Relaxed structures: Fe2GeS4

Biaxial strain was applied to Fe2GeS4 in the (001) plane. Positive strain is tensile. Indices refer to the conventional cell of the ordered crystal (Fd-3m). The atoms and the rest of the lattice relaxed, so that the only stress is the imposed one.

Fe2GeS4 (Fd-3m), relaxed in PBEsol (GPAW):
{"group": "Fd-3m", "origin": 2, "cell": {"a": 9.621}, "sites": [["Fe", "16d", 0, 0, 0.5], ["Ge", "8a", 0.125, 0.125, 0.125], ["S", "32e", 0.018, 0.018, 0.732]]}

Fe2GeS4 (Fd-3m), -1.6% biaxial strain in the (001) plane, relaxed in PBEsol (GPAW):
{"group": "I4_1/amd", "origin": 2, "cell": {"a": 6.694, "c": 9.771}, "sites": [["Fe", "8c", 0, 0, 0], ["Ge", "4b", 0, 0.25, 0.375], ["S", "16h", 0, 0.0319, 0.771]]}

Fe2GeS4 (Fd-3m), -0.8% biaxial strain in the (001) plane, relaxed in PBEsol (GPAW):
{"group": "I4_1/amd", "origin": 2, "cell": {"a": 6.749, "c": 9.695}, "sites": [["Fe", "8c", 0, 0, 0], ["Ge", "4b", 0, 0.25, 0.375], ["S", "16h", 0, 0.034, 0.7695]]}

Fe2GeS4 (Fd-3m), +0.8% biaxial strain in the (001) plane, relaxed in PBEsol (GPAW):
{"group": "I4_1/amd", "origin": 2, "cell": {"a": 6.858, "c": 9.548}, "sites": [["Fe", "8c", 0, 0, 0], ["Ge", "4b", 0, 0.25, 0.375], ["S", "16h", 0, 0.038, 0.7666]]}

Fe2GeS4 (Fd-3m), +1.6% biaxial strain in the (001) plane, relaxed in PBEsol (GPAW):
{"group": "I4_1/amd", "origin": 2, "cell": {"a": 6.912, "c": 9.475}, "sites": [["Fe", "8c", 0, 0, 0], ["Ge", "4b", 0, 0.25, 0.375], ["S", "16h", 0, 0.04, 0.7651]]}

Fe2GeS4 (Fd-3m), +1.6% biaxial strain in the (001) plane, other dimensions held, relaxed in PBEsol (GPAW):
{"group": "I4_1/amd", "origin": 2, "cell": {"a": 6.912, "c": 9.621}, "sites": [["Fe", "8c", 0, 0, 0], ["Ge", "4b", 0, 0.25, 0.375], ["S", "16h", 0, 0.039, 0.7671]]}
